Relaxed structures: Cd4Be3S6Se

In Cd4Be3S6Se, every Cd atom was replaced by Mg, Mn or Zn. Each began in the structure of Cd4Be3S6Se, and the atoms and the lattice relaxed within its symmetry.

Mg4Be3S6Se (R3m), relaxed in r2SCAN (VASP):
{"group": "R3m", "cell": {"a": 3.777, "c": 65.969}, "sites": [["Be", "3a", 0, 0, 0.4281], ["Be", "3a", 0, 0, 0.7167], ["Be", "3a", 0, 0, 0.8541], ["Mg", "3a", 0, 0, 0.0039], ["Mg", "3a", 0, 0, 0.1414], ["Mg", "3a", 0, 0, 0.2856], ["Mg", "3a", 0, 0, 0.5675], ["S", "3a", 0, 0, 0.1043], ["S", "3a", 0, 0, 0.2489], ["S", "3a", 0, 0, 0.5305], ["S", "3a", 0, 0, 0.6851], ["S", "3a", 0, 0, 0.8225], ["S", "3a", 0, 0, 0.9671], ["Se", "3a", 0, 0, 0.3945]]}

Mg4Be3S6Se (R3m), relaxed in PBEsol (VASP):
{"group": "R3m", "cell": {"a": 3.757, "c": 65.984}, "sites": [["Be", "3a", 0, 0, 0.4281], ["Be", "3a", 0, 0, 0.717], ["Be", "3a", 0, 0, 0.854], ["Mg", "3a", 0, 0, 0.0041], ["Mg", "3a", 0, 0, 0.141], ["Mg", "3a", 0, 0, 0.2856], ["Mg", "3a", 0, 0, 0.5671], ["S", "3a", 0, 0, 0.104], ["S", "3a", 0, 0, 0.2489], ["S", "3a", 0, 0, 0.5301], ["S", "3a", 0, 0, 0.6856], ["S", "3a", 0, 0, 0.8225], ["S", "3a", 0, 0, 0.9673], ["Se", "3a", 0, 0, 0.3946]]}

Mn4Be3S6Se (R3m), spin-polarized, relaxed in PBEsol (VASP):
{"group": "R3m", "cell": {"a": 3.653, "c": 65.191}, "sites": [["Be", "3a", 0, 0, 0.1447], ["Be", "3a", 0, 0, 0.2838], ["Be", "3a", 0, 0, 0.5717], ["Mn", "3a", 0, 0, 0.4323], ["Mn", "3a", 0, 0, 0.7145], ["Mn", "3a", 0, 0, 0.8593], ["Mn", "3a", 0, 0, 0.9977], ["S", "3a", 0, 0, 0.0333], ["S", "3a", 0, 0, 0.1768], ["S", "3a", 0, 0, 0.3157], ["S", "3a", 0, 0, 0.4686], ["S", "3a", 0, 0, 0.7503], ["S", "3a", 0, 0, 0.8956], ["Se", "3a", 0, 0, 0.6058]]}

Zn4Be3S6Se (R3m), relaxed in PBEsol (VASP):
{"group": "R3m", "cell": {"a": 3.665, "c": 63.103}, "sites": [["Be", "3a", 0, 0, 0.1445], ["Be", "3a", 0, 0, 0.2845], ["Be", "3a", 0, 0, 0.5709], ["S", "3a", 0, 0, 0.0342], ["S", "3a", 0, 0, 0.1775], ["S", "3a", 0, 0, 0.3174], ["S", "3a", 0, 0, 0.4681], ["S", "3a", 0, 0, 0.751], ["S", "3a", 0, 0, 0.8945], ["Se", "3a", 0, 0, 0.6061], ["Zn", "3a", 0, 0, 0.4314], ["Zn", "3a", 0, 0, 0.7145], ["Zn", "3a", 0, 0, 0.8578], ["Zn", "3a", 0, 0, 0.9977]]}

Zn4Be3S6Se (R3m), held on the lattice of Cd4Be3S6Se, relaxed in r2SCAN (VASP):
{"group": "R3m", "cell": {"a": 3.855, "c": 68.356}, "sites": [["Be", "3a", 0, 0, 0.1449], ["Be", "3a", 0, 0, 0.2851], ["Be", "3a", 0, 0, 0.5713], ["S", "3a", 0, 0, 0.0342], ["S", "3a", 0, 0, 0.1776], ["S", "3a", 0, 0, 0.3177], ["S", "3a", 0, 0, 0.4677], ["S", "3a", 0, 0, 0.7508], ["S", "3a", 0, 0, 0.8942], ["Se", "3a", 0, 0, 0.6064], ["Zn", "3a", 0, 0, 0.4309], ["Zn", "3a", 0, 0, 0.7142], ["Zn", "3a", 0, 0, 0.8575], ["Zn", "3a", 0, 0, 0.9976]]}

Zn4Be3S6Se (R3m), held on the lattice of Cd4Be3S6Se, relaxed in PBEsol (VASP):
{"group": "R3m", "cell": {"a": 3.825, "c": 67.768}, "sites": [["Be", "3a", 0, 0, 0.1448], ["Be", "3a", 0, 0, 0.2851], ["Be", "3a", 0, 0, 0.5712], ["S", "3a", 0, 0, 0.0342], ["S", "3a", 0, 0, 0.1775], ["S", "3a", 0, 0, 0.3177], ["S", "3a", 0, 0, 0.4677], ["S", "3a", 0, 0, 0.7509], ["S", "3a", 0, 0, 0.8942], ["Se", "3a", 0, 0, 0.6064], ["Zn", "3a", 0, 0, 0.431], ["Zn", "3a", 0, 0, 0.7143], ["Zn", "3a", 0, 0, 0.8575], ["Zn", "3a", 0, 0, 0.9977]]}
